Monoclinic La4PdPSe2 from first principles

La4PdPSe2 was derived from La4PtPS2 (P2/m) by replacing Pt by Pd, then replacing S by Se.

Method
We optimised the atoms and lattice with plane-wave r2SCAN in our DFT code, keeping the symmetry. For comparison we relaxed it with the hybrid HSE06 (our DFT code) and PBEsol (our DFT code).

Computing times, on virtual CPUs of a shared Intel Xeon server
Method | k-points | One run
r2SCAN (our DFT code) | 5×9×5 | 2 min on 1 CPU
PBEsol (our DFT code) | 5×9×5 | 1.7 min on 1 CPU
LAK (VASP) | 5×9×5 | not given
MS1 (VASP) | 5×9×5 | not given
HISS (our DFT code) | 4×7×4 | 84 s on 4 CPUs
HSE06 (our DFT code) | 4×7×4 | 88 s on 4 CPUs
One run is the wall time to compute the 8-atom cell from scratch, at fixed geometry with those k-points, plus any analysis of its bands, orbitals and charges, which differs between methods.

The formation energy's elemental references include orthorhombic P. HSE06 tends to make a metal's bands too wide and its moments too large, so a GGA is often nearer to measurement. The density of states is a broadened average over interpolated bands, and can be 20% or more from the value at the Fermi level itself.

Structure
data_La4PdPSe2
_symmetry_space_group_name_H-M 'P2/m'
_symmetry_Int_Tables_number 10
_cell_length_a 7.469
_cell_length_b 4.272
_cell_length_c 7.501
_cell_angle_alpha 90
_cell_angle_beta 108.58
_cell_angle_gamma 90
loop_
_atom_site_label
_atom_site_fract_x
_atom_site_fract_y
_atom_site_fract_z
P1 0.5 0.5 0
Se1 0 0.5 0.5
Se2 0.5 0 0.5
La1 0.7417 0 0.2364
La2 0.252 0.5 0.2414
Pd1 0 0 0

Stability
At 0 K, PBEsol finds no imaginary vibration at the zone centre.

Properties
Formation energy (eV/atom): r2SCAN gives −1.768, HSE06 gives −1.764, PBEsol gives −1.550
Volume per atom (Å³): r2SCAN gives 28.36, HSE06 gives 28.10, PBEsol gives 27.13
Bulk modulus (GPa): r2SCAN gives 69, HSE06 gives 69, PBEsol gives 74
Density of states within 0.4 eV of E_F (states/eV per atom): r2SCAN gives 0.68, HSE06 gives 0.49, PBEsol gives 0.65
Shear modulus (GPa): r2SCAN gives 28, HSE06 gives 32, PBEsol gives 31

It has no band gap in r2SCAN, and the states at the Fermi level are mainly La d. It has none in HISS or HSE06 either.